Crystal record: CoNi2Si3Ge3 (Imm2)

CoNi2Si3Ge3 was built from CoNi2Si6 (Immm; itself made from NiSi2 by substitution) by replacing 50% of the Si by Ge in an ordered pattern.

Structure relaxed by PBE in the program VASP. Also run on that structure: rSCAN (GPAW). Relaxed separately: the machine-learned potential MACE-MPA-0.

Computing times, on virtual CPUs of a shared server
Method | k-points | One run
PBE (VASP) | 8×8×8 | not given
rSCAN (GPAW) | 8×8×8 | 10 min on 8 CPUs
MACE-MPA-0 | n/a | under 1 s on 1 CPU
One run is the wall time to compute the 9-atom cell from scratch, at fixed geometry with those k-points, plus any analysis of its bands, orbitals and charges, which differs between methods.

The density of states is a broadened average over interpolated bands, and can be 20% or more from the value at the Fermi level itself. The properties listed below are for a state with no moment on Co or Ni.

Property | Method and value
Formation energy (eV/atom) | PBE gives −0.247, MACE-MPA-0 gives −0.252
Volume per atom (Å³) | PBE gives 14.35, MACE-MPA-0 gives 14.47
Bulk modulus (GPa) | MACE-MPA-0 gives 138
Density of states within 0.4 eV of E_F (states/eV per atom) | PBE gives 0.29, rSCAN gives 0.24

It has no band gap in PBE.

At 0 K, MACE-MPA-0 finds no imaginary vibration in a supercell of 72 atoms. Its PBE energy of mixing from CoNi2Si6 and CoNi2Ge6 in the Immm structure is +47 meV/atom.

Orthorhombic, Imm2 (No. 44), with a = 3.943 Å, b = 11.793 Å, c = 5.556 Å
Ge 4d (0, 0.1655, 0.749), 2b (1/2, 0, 0.249)
Si 4d (0, 0.1647, 0.248), 2b (0, 1/2, 0.255)
Co 2a (0, 0, 0.001)
Ni 4d (0, 0.3326, 0.000)